TiNiTl (P-62m)

This crystal was modelled from TiNiGa (P-62m) by replacing Ga by Tl.

Method
The geometry is from PBEsol (420 eV cutoff) under symmetry constraints. Values from the machine-learned potential SevenNet-0 and r2SCAN follow a separate relaxation.

Computing times, on virtual CPUs of a shared Intel Xeon (Granite Rapids) server
Method | k-points | One run
PBEsol | 6×6×11 | 3.5 min on 2 CPUs
r2SCAN | 6×6×11 | 1.7 min on 4 CPUs
SevenNet-0 | n/a | under 1 s on 1 CPU
One run is the wall time to compute the 9-atom cell from scratch, at fixed geometry with those k-points, plus any analysis of its bands, orbitals and charges, which differs between methods.

A machine-learned potential finds that this structure, once disturbed, distorts and gains at least 14 meV per atom. The density of states is a broadened average over interpolated bands, and can be 20% or more from the value at the Fermi level itself. The spins were started parallel, and another order may lie lower.

Structure
The crystal is hexagonal, P-62m (No. 189), with a = 7.238 Å, c = 3.156 Å. Its sites are Ti 3g (0, 0.6120, 1/2); Ni 1b (0, 0, 1/2), 2c (1/3, 2/3, 0); Tl 3f (0, 0.2828, 0).

Stability
At 0 K, SevenNet-0 finds it unstable against strain.

Properties
Formation energy (eV/atom): PBEsol gives −0.092, SevenNet-0 gives −0.020
Spin moment per atom (μB): PBEsol gives 0.13, r2SCAN gives 0.25
Volume per atom (Å³): PBEsol gives 15.91, SevenNet-0 gives 16.75
Density of states at E_F (states/eV per atom): PBEsol gives 0.68, r2SCAN gives 0.41

It has no band gap in PBEsol, and the states at the Fermi level are mainly Ti d and Ni d.